Ti6CrAl5 (P2/m)

This crystal was built from Ti6VAl5 (P2/m) by replacing V by Cr.

We optimised the atoms and lattice with plane-wave r2SCAN in VASP, keeping the symmetry. We then ran AM05 (VASP) on the result. For comparison we relaxed it with PBEsol (GPAW) and the machine-learned potential MACE-MPA-0.

Computing times, on virtual CPUs of a shared Intel Xeon server
Method | k-points | One run
r2SCAN (VASP) | 7×6×5 | not given
r2SCAN (GPAW) | 7×6×5 | 7 min on 8 CPUs
PBEsol (GPAW) | 7×6×5 | 3.3 min on 8 CPUs
AM05 (VASP) | 7×6×5 | not given
r2SCAN-L (VASP) | 7×6×5 | not given
MACE-MPA-0 | n/a | under 1 s on 1 CPU
One run is the wall time to compute the 12-atom cell from scratch, at fixed geometry with those k-points, plus any analysis of its bands, orbitals and charges, which differs between methods.

The properties listed below are for a state with no moment on Cr. The density of states is a broadened average over interpolated bands, and can be 20% or more from the value at the Fermi level itself.

Monoclinic, P2/m (No. 10), with a = 4.777 Å, b = 5.747 Å, c = 6.868 Å, β = 93.3°
Al 1e (1/2, 1/2, 0), 2m (0.163, 0, 0.333), 2n (0.160, 1/2, 0.340)
Ti 2i (0, 0.244, 0), 4o (0.653, 0.245, 0.323)
Cr 1d (1/2, 0, 0)

Formation energy (eV/atom): r2SCAN gives −0.326, PBEsol gives −0.316, MACE-MPA-0 gives −0.316
Volume per atom (Å³): r2SCAN gives 15.69, PBEsol gives 15.40, MACE-MPA-0 gives 15.90
Bulk modulus (GPa): MACE-MPA-0 gives 126
Density of states within 0.4 eV of E_F (states/eV per atom): r2SCAN gives 0.81, PBEsol gives 0.89, AM05 gives 0.90

It has no band gap in r2SCAN, and the states at the Fermi level are mainly Ti d.

At 0 K, MACE-MPA-0 finds no imaginary vibration in a supercell of 24 atoms.